Relaxed structures: Zn2SSe

Films of Zn2SSe with (010) faces were cut to different thicknesses. Each has the bulk's composition, and bare surfaces. Indices refer to the conventional cell of the ordered crystal (Pmc21). On the hexagonal axes of the simpler crystal in which S and Se aren't told apart, (010) is of the type {10-10}. The in-plane lattice was held at the bulk's, and all atoms relaxed.

Zn2SSe (Pmc21), relaxed in PBE (VASP):
{"group": "Pmc2_1", "cell": {"a": 3.949, "b": 6.84, "c": 6.477}, "sites": [["S", "2a", 0, 0.336, 0.3751], ["Se", "2b", 0.5, 0.1685, 0.8742], ["Zn", "2a", 0, 0.3428, 0.0095], ["Zn", "2b", 0.5, 0.1767, 0.4911]]}

The (010) surface of Zn2SSe (Pmc21), 6.8 Å film, relaxed in PBE (VASP):
8
Lattice="6.4765 0 0 0 3.9486 0 0 0 17.5349" pbc="T T F"
Se 5.655 1.974 6.275
Zn 3.441 1.974 7.11
Zn 6.37 0 7.528
S 2.344 0 7.697
S 5.582 0 9.838
Zn 3.132 0 10.007
Zn 0.203 1.974 10.425
Se 2.417 1.974 11.26

The (010) surface of Zn2SSe (Pmc21), 13.7 Å film, relaxed in PBE (VASP):
16
Lattice="6.4765 0 0 0 3.9486 0 0 0 24.3744" pbc="T T F"
Se 5.726 1.974 6.297
Zn 3.501 1.974 7.078
Zn 6.406 0 7.581
S 2.39 0 7.662
Zn 3.253 0 9.897
S 5.622 0 9.854
Zn 6.357 1.974 10.938
Se 2.365 1.974 11.064
Se 5.603 1.974 13.31
Zn 3.119 1.974 13.437
Zn 0.015 0 14.478
S 2.384 0 14.521
S 5.628 0 16.713
Zn 3.168 0 16.793
Zn 0.263 1.974 17.296
Se 2.488 1.974 18.077

The (010) surface of Zn2SSe (Pmc21), 20.5 Å film, relaxed in PBE (VASP):
24
Lattice="6.4765 0 0 0 3.9486 0 0 0 31.214" pbc="T T F"
Se 5.743 1.974 6.29
Zn 3.517 1.974 7.067
Zn 6.422 0 7.574
S 2.406 0 7.65
S 5.64 0 9.85
Zn 3.272 0 9.883
Zn 6.37 1.974 10.942
Se 2.382 1.974 11.052
Se 5.63 1.974 13.32
Zn 3.153 1.974 13.416
Zn 0.025 0 14.516
S 2.395 0 14.497
Zn 3.263 0 16.698
S 5.633 0 16.717
Zn 6.391 1.974 17.798
Se 2.392 1.974 17.894
Se 5.62 1.974 20.162
Zn 3.132 1.974 20.272
Zn 0.033 0 21.331
S 2.402 0 21.364
Zn 3.183 0 23.64
S 5.644 0 23.564
Zn 0.279 1.974 24.147
Se 2.505 1.974 24.924
